Relaxed structures: ZrB2

In ZrB2, every B atom was replaced by C or Ga. Each began in the structure of ZrB2, and the atoms and the lattice relaxed within its symmetry.

ZrB2 (P6/mmm), relaxed in rSCAN (VASP):
{"group": "P6/mmm", "cell": {"a": 3.164, "c": 3.544}, "sites": [["B", "2d", "1/3", "2/3", 0.5], ["Zr", "1a", 0, 0, 0]]}

ZrC2 (P6/mmm), unstable to distortion according to a learned potential, relaxed in BEEF-vdW (VASP):
{"group": "P6/mmm", "cell": {"a": 3.227, "c": 3.286}, "sites": [["C", "2d", "1/3", "2/3", 0.5], ["Zr", "1a", 0, 0, 0]]}

ZrC2 (P6/mmm), unstable to distortion according to a learned potential, relaxed in AM05 (Quantum ESPRESSO):
{"group": "P6/mmm", "cell": {"a": 3.129, "c": 3.308}, "sites": [["C", "2d", "1/3", "2/3", 0.5], ["Zr", "1a", 0, 0, 0]]}

ZrC2 (P6/mmm), unstable to distortion according to a learned potential, relaxed in rSCAN (VASP):
{"group": "P6/mmm", "cell": {"a": 3.21, "c": 3.28}, "sites": [["C", "2d", "1/3", "2/3", 0.5], ["Zr", "1a", 0, 0, 0]]}

ZrC2 (P6/mmm), unstable to distortion according to a learned potential, relaxed in LDA (CP2K):
{"group": "P6/mmm", "cell": {"a": 3.057, "c": 3.332}, "sites": [["C", "2d", "1/3", "2/3", 0.5], ["Zr", "1a", 0, 0, 0]]}

ZrGa2 (P6/mmm), relaxed in r2SCAN (our DFT code):
{"group": "P6/mmm", "cell": {"a": 4.088, "c": 3.666}, "sites": [["Ga", "2d", "1/3", "2/3", 0.5], ["Zr", "1a", 0, 0, 0]]}

ZrGa2 (P6/mmm), relaxed in BEEF-vdW (VASP):
{"group": "P6/mmm", "cell": {"a": 4.151, "c": 3.642}, "sites": [["Ga", "2d", "1/3", "2/3", 0.5], ["Zr", "1a", 0, 0, 0]]}

ZrGa2 (P6/mmm), relaxed in AM05 (Quantum ESPRESSO):
{"group": "P6/mmm", "cell": {"a": 4.079, "c": 3.588}, "sites": [["Ga", "2d", "1/3", "2/3", 0.5], ["Zr", "1a", 0, 0, 0]]}

ZrGa2 (P6/mmm), relaxed in rSCAN (VASP):
{"group": "P6/mmm", "cell": {"a": 4.087, "c": 3.657}, "sites": [["Ga", "2d", "1/3", "2/3", 0.5], ["Zr", "1a", 0, 0, 0]]}

ZrC2 (P6/mmm), held on the lattice of ZrB2, relaxed in BEEF-vdW (VASP):
{"group": "P6/mmm", "cell": {"a": 3.17, "c": 3.543}, "sites": [["C", "2d", "1/3", "2/3", 0.5], ["Zr", "1a", 0, 0, 0]]}

ZrC2 (P6/mmm), held on the lattice of ZrB2, relaxed in AM05 (Quantum ESPRESSO):
{"group": "P6/mmm", "cell": {"a": 3.151, "c": 3.497}, "sites": [["C", "2d", "1/3", "2/3", 0.5], ["Zr", "1a", 0, 0, 0]]}

ZrC2 (P6/mmm), held on the lattice of ZrB2, relaxed in rSCAN (VASP):
{"group": "P6/mmm", "cell": {"a": 3.164, "c": 3.544}, "sites": [["C", "2d", "1/3", "2/3", 0.5], ["Zr", "1a", 0, 0, 0]]}
